Orthorhombic Zr2Ti2Si3GeTe4 from first principles

This crystal was built from ZrTiGe2Te2 (P4mm) by replacing 75% of the Ge by Si in an ordered pattern.

How was it computed?
The geometry is from PBEsol (420 eV cutoff) under symmetry constraints. Values from the hybrid HSE06 and the hybrid HISS follow a separate relaxation.

Computing times, on virtual CPUs of a shared AMD EPYC server
Method | k-points | One run
PBEsol | 6×6×6 | 1.7 min on 1 CPU
HSE06 | 6×6×6 | 1.8 min on 12 CPUs
HISS | 6×6×6 | 2.9 min on 12 CPUs
One run is the wall time to compute the 12-atom cell from scratch, at fixed geometry with those k-points, plus any analysis of its bands, orbitals and charges, which differs between methods.

HSE06 tends to make a metal's bands too wide and its moments too large, so a GGA is often nearer to measurement. HISS tends to make a metal's bands too wide and its moments too large, so a GGA is often nearer to measurement. HISS is a doubly range-separated hybrid on PBE, with exact exchange only at middle range. The density of states is a broadened average over interpolated bands, and can be 20% or more from the value at the Fermi level itself.

Where are the atoms?
{"space_group": "Fmm2 (No. 42)", "abc_angstrom": [7.316, 7.318, 17.686], "angles": [90, 90, 90], "sites": [["Ti", "8d", 0.2529, 0, 0.0202], ["Si", "8b", 0.25, 0.25, 0.1316], ["Si", "4a", 0, 0, 0.6316], ["Ge", "4a", 0, 0, 0.1318], ["Zr", "8c", 0, 0.2521, 0.2519], ["Te", "8c", 0, 0.2511, 0.4578], ["Te", "8d", 0.2489, 0, 0.3233]]}

What is known of its stability?
At 0 K, PBEsol finds no imaginary vibration at the zone centre. Its PBEsol energy of mixing from ZrTiGe2Te2 and ZrTiSi2Te2 in the P4mm structure is +4 meV/atom.

What does the calculation predict?
Formation energy (eV/atom): PBEsol gives −0.772, HSE06 gives −0.794
Volume per atom (Å³): PBEsol gives 19.73, HSE06 gives 21.84, HISS gives 21.75
Bulk modulus (GPa): PBEsol gives 80
Density of states within 0.4 eV of E_F (states/eV per atom): PBEsol gives 0.28, HSE06 gives 0.21, HISS gives 0.20

It has no band gap in PBEsol. It has none in HSE06 or HISS either. r2SCAN in a DFT program has no result, as it relaxes the crystal to another structure. The machine-learned potential PET-MAD-S 1.6 has no result, as it relaxes the crystal to another structure.